Relaxed structures: MnFeCo3Ni3

The Mn and Fe atoms of MnFeCo3Ni3 were arranged in different patterns on the sites that they share. All patterns used one cell of 16 atoms with 4 of these sites, and the atoms and the lattice relaxed.

MnFeCo3Ni3 (C2/m), spin-polarized, relaxed in vdW-DF2 (VASP):
{"group": "C2/m", "cell": {"a": 7.267, "b": 7.209, "c": 5.152, "beta": 134.85}, "sites": [["Co", "2c", 0, 0, 0.5], ["Co", "4f", 0.25, 0.25, 0.5], ["Fe", "2a", 0, 0, 0], ["Mn", "2b", 0, 0.5, 0], ["Ni", "2d", 0, 0.5, 0.5], ["Ni", "4e", 0.25, 0.25, 0]]}

MnFeCo3Ni3 (Cccm), spin-polarized, relaxed in vdW-DF2 (VASP):
{"group": "Cccm", "cell": {"a": 7.264, "b": 7.307, "c": 7.221}, "sites": [["Co", "4f", 0.25, 0.25, 0.5], ["Co", "8h", 0, 0.2451, 0.25], ["Fe", "4c", 0, 0, 0], ["Mn", "4d", 0, 0.5, 0], ["Ni", "4e", 0.25, 0.25, 0], ["Ni", "8g", 0.2496, 0.5, 0.25]]}

MnFeCo3Ni3 (Cmmm), spin-polarized, relaxed in vdW-DF2 (VASP):
{"group": "Cmmm", "cell": {"a": 7.259, "b": 7.294, "c": 7.231}, "sites": [["Co", "2b", 0, 0.5, 0], ["Co", "2d", 0, 0, 0.5], ["Co", "8o", 0.2498, 0.5, 0.2547], ["Fe", "4f", 0.25, 0.25, 0.5], ["Mn", "4e", 0.25, 0.25, 0], ["Ni", "2a", 0, 0, 0], ["Ni", "2c", 0, 0.5, 0.5], ["Ni", "8n", 0, 0.2501, 0.253]]}
